Zn2In3MnS8 (R-3m)

Zn2In3MnS8 was derived from Mg2In3MnS8 (R-3m) by replacing Mg by Zn.

How was it computed?
The geometry is from r2SCAN (VASP, 500 eV cutoff) under symmetry constraints. Values from PBEsol (GPAW), the machine-learned potential SevenNet-l3i5 and LDA (VASP) follow a separate relaxation.

Computing times, on virtual CPUs of a shared Intel Xeon server
Method | k-points | One run
r2SCAN (VASP) | 5×5×5 | not given
PBEsol (GPAW) | 5×5×5 | 5.5 min on 8 CPUs
LDA (VASP) | 5×5×5 | not given
HSE06 (VASP) | 3×3×3 | not given
SevenNet-l3i5 | n/a | 1.1 s on 1 CPU
PBEsol+DMFT (w2dynamics) | 6×6×6 | not given
One run is the wall time to compute the 14-atom cell from scratch, at fixed geometry with those k-points, plus any analysis of its bands, orbitals and charges, which differs between methods. DMFT's k-points and times are for primitive cells, which can have fewer atoms, and one run covers its bands and all the iterations of its loop.

r2SCAN tends to overstate a metal's moments. The formation energy's elemental references include antiferromagnetic fcc Mn and the S8 molecule. Optical values are for the mean permittivity over polarisations, from direct transitions, broadened by 0.1 eV or more, and lack excitons, local fields and phonons. They have a k-mesh of their own (8×8×8), which can leave them a few per cent off. In tests on transparent crystals, the index at 589 nm was typically 11% too high in PBEsol and 6% too high in r2SCAN. Where d or f shells are partly filled, semilocal DFT can put their empty levels several eV too low, or make an insulator a metal, and the spectrum is then far off. In tests on known crystals, the index and extinction at 193 nm were typically 0.1 off, and at times 0.6. The spins were started parallel, and another order may lie lower.

What does the calculation predict?
Property | Method and value
Formation energy (eV/atom) | r2SCAN gives −0.831, PBEsol gives −0.632, SevenNet-l3i5 gives −0.604
Spin moment per atom (μB) | r2SCAN gives 0.29, PBEsol gives 0.29, LDA gives 0.16
Volume per atom (Å³) | r2SCAN gives 20.78, PBEsol gives 20.26, SevenNet-l3i5 gives 21.30
Reflectance at 589 nm (%) | r2SCAN gives 18.8, PBEsol gives 27.9
Refractive index at 589 nm | r2SCAN gives 2.51, PBEsol gives 3.06
Extinction coefficient at 193 nm | r2SCAN gives 1.85, PBEsol gives 2.03
Bulk modulus (GPa) | SevenNet-l3i5 gives 67

It has no band gap in r2SCAN, and the states at the Fermi level are mainly S p and Mn d. Dynamical mean-field theory (PBEsol+DMFT in w2dynamics; U = 6 eV and J = 0.76 eV on Mn d; a static U of 3 eV on S p) describes the paramagnet at 600 K. Such results depend on U and J, and some true Mott insulators stay metals. The paramagnet is a bad metal with frozen moments, and no quasiparticles at the Fermi level. It has unscreened d moments of up to 4.0 μB.

What is known of its stability?
At 0 K, SevenNet-l3i5 finds no imaginary vibration at the zone centre.

Where are the atoms?
The crystal is trigonal, R-3m (No. 166, hexagonal axes), with a = 7.464 Å, c = 18.086 Å. Its sites are Zn 6c (0, 0, 0.3757); S 6c (0, 0, 0.2458), 18h (0.1577, 0.3153, 0.0804); Mn 3a (0, 0, 0); In 9d (0, 1/2, 1/2).